In6Al2Sb5As3 (C2)

This crystal was derived from In3AlP4 (Pmm2; itself made from InP by substitution) by replacing P by As, then replacing As by Sb, then replacing 37.5% of the Sb by As in an ordered pattern.

How was it computed?
VASP relaxed the cell in PBE, with PBE PAW potentials (Al, As, In_d, Sb), a 450 eV cutoff, Gaussian smearing of 0.02 eV. A copy was also relaxed with the machine-learned potential MACE-MPA-0.

Computing times, on virtual CPUs of a shared server
Method | k-points | One run
PBE (VASP) | 4×4×3 | 3.3 min on 4 CPUs
MACE-MPA-0 | n/a | under 1 s on 1 CPU
One run is the wall time to compute the 16-atom cell from scratch, at fixed geometry with those k-points, plus any analysis of its bands, orbitals and charges, which differs between methods.

Where are the atoms?
data_In6Al2Sb5As3
_symmetry_space_group_name_H-M 'C2'
_symmetry_Int_Tables_number 5
_cell_length_a 9.011
_cell_length_b 12.71
_cell_length_c 8.983
_cell_angle_alpha 90
_cell_angle_beta 90.05
_cell_angle_gamma 90
loop_
_atom_site_label
_atom_site_fract_x
_atom_site_fract_y
_atom_site_fract_z
Al1 0.249 0.2426 0.4865
Sb1 0.2501 0.1295 0.7419
As1 0.2485 0.1296 0.2577
As2 0 0.879 0
Sb2 0 0.3795 0
Sb3 0 0.8614 0.5
Sb4 0 0.3611 0.5
In1 0.2598 0.2531 0.011
In2 0.0099 0.9996 0.2468
In3 0.488 0.0051 0.2587

Al has 1 As at 2.51 and 3 Sb at 2.71 to 2.72 Å.

What is known of its stability?
At 0 K, MACE-MPA-0 finds no imaginary vibration at the zone centre. Its PBE energy of mixing from In3AlSb4 and In3AlAs4 in the Pmm2 structure is +13 meV/atom.

What does the calculation predict?
Property | PBE | MACE-MPA-0
Formation energy (eV/atom) | −0.176 | −0.176
Volume per atom (Å³) | 32.15 | 31.94
Bulk modulus (GPa) | n/a | 45

It has no band gap in PBE.